Crystal record: Li2ZrMoO4 (P-6m2)

This crystal was built from Li2HfMoO4 (P-6m2; itself made from LiNbO2 by substitution) by replacing Hf by Zr.

Method
VASP relaxed the cell in PBEsol, with PBE PAW potentials (Li_sv, O, Zr_sv, Mo_sv), a 520 eV cutoff, Gaussian smearing of 0.1 eV. A copy was also relaxed with the machine-learned potential SevenNet-l3i5.

Computing times, on virtual CPUs of a shared server
Method | k-points | One run
PBEsol (VASP) | 16×16×4 | not given
r2SCAN (GPAW) | 16×16×4 | 3.1 min on 8 CPUs
SevenNet-l3i5 | n/a | 1.3 s on 1 CPU
One run is the wall time to compute the 8-atom cell from scratch, at fixed geometry with those k-points, plus any analysis of its bands, orbitals and charges, which differs between methods.

A machine-learned potential finds that this structure, once disturbed, distorts and gains at least 5 meV per atom. The density of states is a broadened average over interpolated bands, and can be 20% or more from the value at the Fermi level itself.

Structure
The crystal is hexagonal (P-6m2). Its primitive cell in POSCAR format:
Li2ZrMoO4
1.0
2.9364 0 0
-1.4682 2.543 0
0 0 10.5084
Li O Mo Zr
2 4 1 1
Direct
0.6667 0.3333 0.7653
0.6667 0.3333 0.2347
0 0 0.8667
0 0 0.1333
0.3333 0.6667 0.3814
0.3333 0.6667 0.6186
0 0 0.5
0.3333 0.6667 0

Stability
At 0 K, SevenNet-l3i5 finds it unstable, with imaginary vibration at the zone centre (down to 34i cm⁻¹).

Properties
Method | Formation energy (eV/atom) | Volume per atom (Å³) | Density of states at E_F (states/eV per atom)
PBEsol | −2.234 | 9.81 | 0.65
SevenNet-l3i5 | n/a | 10.65 | n/a

It has no band gap in PBEsol, and the states at the Fermi level are mainly Mo d and Zr d.